Relaxed structures: Cd2InGaO5

Biaxial strain was applied to Cd2InGaO5 in the (10-10) plane. Positive strain is tensile. Indices refer to the conventional cell of the ordered crystal (P63/mmc). The atoms and the rest of the lattice relaxed, so that the only stress is the imposed one.

Cd2InGaO5 (P63/mmc), -0.8% biaxial strain in the (10-10) plane, relaxed in PBE (VASP):
{"group": "Cmcm", "cell": {"a": 3.454, "b": 6.093, "c": 24.057}, "sites": [["Cd", "8f", 0, 0.3329, 0.6347], ["Ga", "4c", 0, 0.0004, 0.75], ["In", "4a", 0, 0, 0], ["O", "4c", 0, 0.3324, 0.75], ["O", "8f", 0, 0.0033, 0.669], ["O", "8f", 0, 0.3337, 0.5427]]}

Cd2InGaO5 (P63/mmc), +0.8% biaxial strain in the (10-10) plane, relaxed in PBE (VASP):
{"group": "Cmcm", "cell": {"a": 3.51, "b": 5.971, "c": 24.445}, "sites": [["Cd", "8f", 0, 0.3334, 0.6344], ["Ga", "4c", 0, 0.0007, 0.25], ["In", "4a", 0, 0, 0], ["O", "4c", 0, 0.3341, 0.75], ["O", "8f", 0, 0.0036, 0.1694], ["O", "8f", 0, 0.333, 0.5429]]}

Cd2InGaO5 (P63/mmc), +1.6% biaxial strain in the (10-10) plane, relaxed in PBE (VASP):
{"group": "Cmcm", "cell": {"a": 3.538, "b": 5.914, "c": 24.639}, "sites": [["Cd", "8f", 0, 0.3333, 0.6343], ["Ga", "4c", 0, 0.0016, 0.25], ["In", "4a", 0, 0, 0], ["O", "4c", 0, 0.3348, 0.75], ["O", "8f", 0, 0.0074, 0.1697], ["O", "8f", 0, 0.3328, 0.543]]}

Cd2InGaO5 (P63/mmc), +1.6% biaxial strain in the (10-10) plane, other dimensions held, relaxed in PBE (VASP):
{"group": "Cmcm", "cell": {"a": 3.538, "b": 6.031, "c": 24.639}, "sites": [["Cd", "8f", 0, 0.3332, 0.6349], ["Ga", "4c", 0, 0.0006, 0.25], ["In", "4a", 0, 0, 0], ["O", "4c", 0, 0.3338, 0.75], ["O", "8f", 0, 0.0033, 0.1696], ["O", "8f", 0, 0.3327, 0.5429]]}
